Relaxed structures: CsK3Au2Sb2

One point defect at a time was put into CsK3Au2Sb2: K vacancy (site 2 of 3); Au-on-K antisite (site 3 of 3); Au-on-Cs antisite. The perfect cell has 32 atoms. Its lattice was held, and the atoms relaxed.

CsK3Au2Sb2 (Pm), relaxed in r2SCAN:
{"group": "Pm", "cell": {"a": 6.374, "b": 6.785, "c": 7.082, "beta": 108.6}, "sites": [["Au", "2c", 0.5195, 0.2587, 0.1572], ["Cs", "1a", 0.9809, 0, 0.0069], ["K", "1a", 0.327, 0, 0.6864], ["K", "1b", 0.0402, 0.5, 0.2987], ["K", "1b", 0.6895, 0.5, 0.6228], ["Sb", "1a", 0.7306, 0, 0.4335], ["Sb", "1b", 0.2792, 0.5, 0.8749]]}

CsK3Au2Sb2 (Pm), relaxed in PBEsol:
{"group": "Pm", "cell": {"a": 6.372, "b": 6.6, "c": 6.964, "beta": 108.01}, "sites": [["Au", "2c", 0.5195, 0.2591, 0.1564], ["Cs", "1a", 0.9821, 0, 0.0019], ["K", "1a", 0.3306, 0, 0.6786], ["K", "1b", 0.0392, 0.5, 0.3051], ["K", "1b", 0.6858, 0.5, 0.6312], ["Sb", "1a", 0.7407, 0, 0.4339], ["Sb", "1b", 0.2689, 0.5, 0.8742]]}

CsK3Au2Sb2 (Pm), relaxed in r2SCAN+D3(BJ):
{"group": "Pm", "cell": {"a": 6.313, "b": 6.647, "c": 7.02, "beta": 108.01}, "sites": [["Au", "2c", 0.5195, 0.2603, 0.1573], ["Cs", "1a", 0.9785, 0, 0.0038], ["K", "1a", 0.327, 0, 0.6832], ["K", "1b", 0.0444, 0.5, 0.3029], ["K", "1b", 0.6892, 0.5, 0.6266], ["Sb", "1a", 0.7356, 0, 0.4351], ["Sb", "1b", 0.2727, 0.5, 0.8712]]}

A neutral K vacancy (site 2 of 3) in CsK3Au2Sb2 (Pm), 32-atom cell, spin-polarized, relaxed in r2SCAN:
31
Lattice="-4.2066 6.7854 -6.6547 4.2066 6.7854 6.6547 8.5393 0 -6.8299" pbc="T T T"
Sb 1.493 6.698 -10.559
K 4.866 6.812 -8.91
K -1.532 6.761 -8.721
Sb 4.237 10.178 -7.695
Sb 4.205 3.393 -7.627
Cs 1.924 6.795 -6.737
Cs 8.426 0.517 -6.51
Cs 8.426 6.268 -6.51
Au 4.983 1.637 -5.803
Au 4.983 5.149 -5.803
Au 5.05 8.59 -5.764
Au 5.05 11.767 -5.764
Au -1.328 4.993 -5.599
Au -1.006 8.474 -5.585
K 8.088 10.178 -4.991
K 1.888 10.178 -4.765
K 1.877 3.393 -4.653
Sb 5.7 6.873 -3.904
Sb -0.521 6.669 -3.703
K 5.653 3.393 -3.05
K -1.21 10.178 -2.592
K 5.202 10.178 -2.576
K -1.152 3.393 -2.49
K 9.073 6.759 -2.255
K 2.674 6.81 -2.067
Sb 2.68 3.393 -0.884
Sb 2.012 10.178 -0.878
Cs 6.131 6.776 -0.082
Au 3.2 5.097 1.07
Au 2.878 8.578 1.056
Sb 3.686 6.902 2.951

A neutral K vacancy (site 2 of 3) in CsK3Au2Sb2 (Pm), 32-atom cell, spin-polarized, relaxed in PBEsol:
31
Lattice="-4.2579 6.6005 -6.5974 4.2579 6.6005 6.5974 8.4869 0 -6.6722" pbc="T T T"
Sb 1.498 6.475 -10.4
K 4.838 6.64 -8.821
K -1.54 6.572 -8.668
Sb 4.071 9.901 -7.59
Sb 4.088 3.3 -7.459
Cs 1.891 6.624 -6.664
Cs 8.4 0.479 -6.396
Cs 8.4 6.121 -6.396
Au 4.958 1.523 -5.719
Au 4.958 5.077 -5.719
Au 4.977 8.369 -5.665
Au 4.977 11.432 -5.665
Au -1.358 4.867 -5.516
Au -1.059 8.231 -5.523
K 7.995 9.901 -4.778
K 1.82 9.901 -4.635
K 1.804 3.3 -4.533
Sb 5.756 6.726 -3.802
Sb -0.465 6.492 -3.632
K 5.595 3.3 -2.99
K -1.266 9.901 -2.486
K -1.242 3.3 -2.415
K 5.127 9.901 -2.41
K 9.096 6.561 -2.224
K 2.718 6.629 -2.07
Sb 2.619 3.3 -0.871
Sb 1.929 9.901 -0.811
Cs 6.149 6.577 -0.066
Au 3.199 4.97 1.075
Au 2.9 8.334 1.082
Sb 3.793 6.709 2.966

A neutral K vacancy (site 2 of 3) in CsK3Au2Sb2 (Pm), 32-atom cell, spin-polarized, relaxed in r2SCAN+D3(BJ):
31
Lattice="-4.2005 6.6466 -6.6398 4.2005 6.6466 6.6398 8.4251 0 -6.7502" pbc="T T T"
Sb 1.461 6.541 -10.493
K 4.779 6.676 -8.895
K -1.539 6.615 -8.694
Sb 4.088 9.97 -7.664
Sb 4.111 3.323 -7.591
Cs 1.864 6.672 -6.717
Cs 8.32 0.47 -6.467
Cs 8.32 6.177 -6.467
Au 4.915 1.583 -5.77
Au 4.915 5.064 -5.77
Au 4.974 8.426 -5.731
Au 4.974 11.514 -5.731
Au -1.045 8.344 -5.553
Au -1.332 4.897 -5.544
K 7.996 9.97 -4.836
K 1.848 9.97 -4.659
K 1.837 3.323 -4.617
Sb 5.661 6.753 -3.853
Sb -0.486 6.569 -3.667
K 5.556 3.323 -3.024
K -1.227 9.97 -2.512
K 5.116 9.97 -2.49
K -1.115 3.323 -2.424
K 8.98 6.617 -2.255
K 2.661 6.678 -2.054
Sb 2.587 3.323 -0.92
Sb 1.948 9.97 -0.834
Cs 6.065 6.621 -0.077
Au 3.156 4.949 1.087
Au 2.869 8.396 1.096
Sb 3.714 6.725 2.972

A neutral Au-on-K antisite (site 3 of 3) in CsK3Au2Sb2 (Pm), 32-atom cell, relaxed in r2SCAN:
32
Lattice="-4.2066 6.7854 -6.6547 4.2066 6.7854 6.6547 8.5393 0 -6.8299" pbc="T T T"
Sb 1.748 6.873 -10.49
K 5.03 6.783 -8.962
Au 7.581 10.178 -7.855
Sb 4.907 10.178 -7.696
Sb 4.194 3.393 -7.619
Cs 8.288 6.775 -6.952
Cs 2.209 7.076 -6.628
Au -1.337 8.247 -5.917
Au -1.417 4.898 -5.831
Au 5.149 1.79 -5.72
Au 5.149 4.995 -5.72
Au 5.376 8.514 -5.662
Au 5.376 11.842 -5.662
K 1.74 3.393 -4.832
K 8.594 3.393 -4.76
K 8.301 10.178 -4.662
Sb -0.529 6.553 -4.013
K 0.216 10.178 -4.03
Sb 5.955 6.698 -3.836
K 5.347 3.393 -2.677
K 5.067 10.178 -2.616
K -1.123 3.393 -2.468
K 2.732 6.777 -2.32
K 9.237 6.788 -2.307
Sb 1.753 10.178 -1.12
Sb 2.168 3.393 -0.954
Cs 12.495 6.796 -0.297
Cs 6.416 6.495 0.026
Au 2.87 5.324 0.738
Au 2.789 8.673 0.824
Sb 3.677 7.018 2.642
K 6.938 6.794 4.335

A neutral Au-on-K antisite (site 3 of 3) in CsK3Au2Sb2 (Pm), 32-atom cell, relaxed in PBEsol:
32
Lattice="-4.2579 6.6005 -6.5974 4.2579 6.6005 6.5974 8.4869 0 -6.6722" pbc="T T T"
Sb 1.745 6.655 -10.319
K 5.04 6.613 -8.882
Sb 4.741 9.901 -7.599
Au 7.405 9.901 -7.607
Sb 4.119 3.3 -7.457
Cs 8.246 6.575 -6.831
Cs 2.218 6.891 -6.552
Au -1.365 7.937 -5.878
Au -1.499 4.786 -5.781
Au 5.135 1.722 -5.59
Au 5.135 4.878 -5.59
Au 5.364 8.321 -5.549
Au 5.364 11.48 -5.549
K 1.677 3.3 -4.726
K 8.422 3.3 -4.641
K 8.261 9.901 -4.472
Sb -0.446 6.331 -3.964
K 0.054 9.901 -3.931
Sb 6.003 6.546 -3.722
K 5.244 3.3 -2.552
K -1.162 3.3 -2.376
K 5.013 9.901 -2.448
K 2.758 6.613 -2.333
K 9.298 6.588 -2.285
Sb 1.618 9.901 -1.064
Sb 2.105 3.3 -0.875
Cs 12.504 6.626 -0.233
Cs 6.475 6.31 0.045
Au 2.893 5.264 0.719
Au 2.759 8.415 0.817
Sb 3.812 6.87 2.633
K 7.016 6.588 4.264

A neutral Au-on-K antisite (site 3 of 3) in CsK3Au2Sb2 (Pm), 32-atom cell, relaxed in r2SCAN+D3(BJ):
32
Lattice="-4.2005 6.6466 -6.6398 4.2005 6.6466 6.6398 8.4251 0 -6.7502" pbc="T T T"
Sb 1.719 6.703 -10.408
K 4.953 6.641 -8.901
Au 7.411 9.97 -7.816
Sb 4.737 9.97 -7.667
Sb 4.094 3.323 -7.546
Cs 8.156 6.615 -6.896
Cs 2.156 6.913 -6.601
Au -1.355 8.054 -5.9
Au -1.443 4.816 -5.826
Au 5.084 1.756 -5.635
Au 5.084 4.891 -5.635
Au 5.266 8.387 -5.58
Au 5.266 11.553 -5.58
K 1.711 3.323 -4.752
K 8.505 3.323 -4.674
K 8.195 9.97 -4.595
K 0.281 9.97 -4.067
Sb -0.512 6.409 -3.975
Sb 5.92 6.591 -3.768
K 5.318 3.323 -2.582
K 5.002 9.97 -2.495
K -1.144 3.323 -2.427
K 2.704 6.643 -2.333
K 9.154 6.652 -2.261
Sb 1.695 9.97 -1.123
Sb 2.129 3.323 -0.954
Cs 12.357 6.678 -0.256
Cs 6.357 6.38 0.039
Au 2.846 5.24 0.74
Au 2.758 8.477 0.813
Sb 3.688 6.885 2.665
K 6.905 6.65 4.307

A neutral Au-on-Cs antisite in CsK3Au2Sb2 (Pm), 32-atom cell, relaxed in r2SCAN:
32
Lattice="-4.2066 6.7854 -6.6547 4.2066 6.7854 6.6547 8.5393 0 -6.8299" pbc="T T T"
Sb 2.334 6.785 -11.566
K 5.017 6.785 -9.029
Sb 3.953 3.546 -7.818
Sb 3.953 10.024 -7.818
K -2.196 6.785 -7.589
Cs 1.782 6.785 -6.988
Cs 8.462 6.785 -6.612
Au 5.213 1.883 -6.219
Au 5.213 11.688 -6.219
Au 4.977 5.081 -5.897
Au 4.977 8.49 -5.897
Au -1.065 4.89 -5.283
Au -1.065 8.681 -5.283
K 8.467 2.947 -4.959
K 8.467 10.624 -4.959
K 1.826 3.502 -4.725
K 1.826 10.069 -4.725
Sb 5.691 6.785 -4.003
Sb -0.316 6.785 -3.598
K 5.235 3.365 -2.976
K 5.235 10.205 -2.976
K 8.896 6.785 -2.556
K -1.104 3.305 -2.042
K 2.812 6.785 -2.037
K -1.104 10.266 -2.042
Au 11.559 6.785 -0.874
Sb 2.452 3.567 -0.606
Sb 2.452 10.004 -0.606
Cs 6.136 6.785 0.036
Au 2.993 5.086 1.501
Au 2.993 8.485 1.501
Sb 3.876 6.785 3.345

A neutral Au-on-Cs antisite in CsK3Au2Sb2 (Pm), 32-atom cell, relaxed in PBEsol:
32
Lattice="-4.2579 6.6005 -6.5974 4.2579 6.6005 6.5974 8.4869 0 -6.6722" pbc="T T T"
Sb 2.252 6.6 -11.323
K 4.967 6.6 -8.895
Sb 3.837 3.436 -7.656
Sb 3.837 9.765 -7.656
K -2.284 6.6 -7.461
Cs 1.736 6.6 -6.878
Cs 8.451 6.6 -6.544
Au 5.178 1.835 -6.077
Au 5.178 11.366 -6.077
Au 4.949 4.943 -5.78
Au 4.949 8.258 -5.78
Au -1.087 4.687 -5.237
Au -1.087 8.514 -5.237
K 8.409 2.925 -4.819
K 8.409 10.276 -4.819
K 1.787 3.342 -4.555
K 1.787 9.858 -4.555
Sb 5.789 6.6 -3.916
Sb -0.334 6.6 -3.589
K 5.208 3.24 -2.858
K 5.208 9.961 -2.858
K 8.937 6.6 -2.5
K 2.836 6.6 -2.153
K -1.177 3.235 -1.998
K -1.177 9.966 -1.998
Au 11.526 6.6 -0.74
Sb 2.399 3.518 -0.62
Sb 2.399 9.683 -0.62
Cs 6.113 6.6 0.017
Au 3 4.999 1.484
Au 3 8.202 1.484
Sb 3.954 6.6 3.365

A neutral Au-on-Cs antisite in CsK3Au2Sb2 (Pm), 32-atom cell, relaxed in r2SCAN+D3(BJ):
32
Lattice="-4.2005 6.6466 -6.6398 4.2005 6.6466 6.6398 8.4251 0 -6.7502" pbc="T T T"
Sb 2.254 6.647 -11.436
K 4.938 6.647 -9.009
Sb 3.847 3.461 -7.773
Sb 3.847 9.832 -7.773
K -2.174 6.647 -7.568
Cs 1.708 6.647 -6.989
Cs 8.367 6.647 -6.579
Au 5.122 1.848 -6.135
Au 5.122 11.445 -6.135
Au 4.921 4.973 -5.859
Au 4.921 8.32 -5.859
Au -1.098 4.761 -5.246
Au -1.098 8.532 -5.246
K 8.312 2.973 -4.877
K 8.312 10.32 -4.877
K 1.802 3.412 -4.641
K 1.802 9.881 -4.641
Sb 5.682 6.647 -3.96
Sb -0.29 6.647 -3.587
K 5.148 3.259 -2.927
K 5.148 10.034 -2.927
K 8.845 6.647 -2.518
K 2.806 6.647 -2.059
K -1.113 3.263 -2.011
K -1.113 10.03 -2.011
Au 11.468 6.647 -0.777
Sb 2.388 3.509 -0.611
Sb 2.388 9.784 -0.611
Cs 6.058 6.647 0.026
Au 2.971 4.991 1.515
Au 2.971 8.302 1.515
Sb 3.911 6.647 3.368
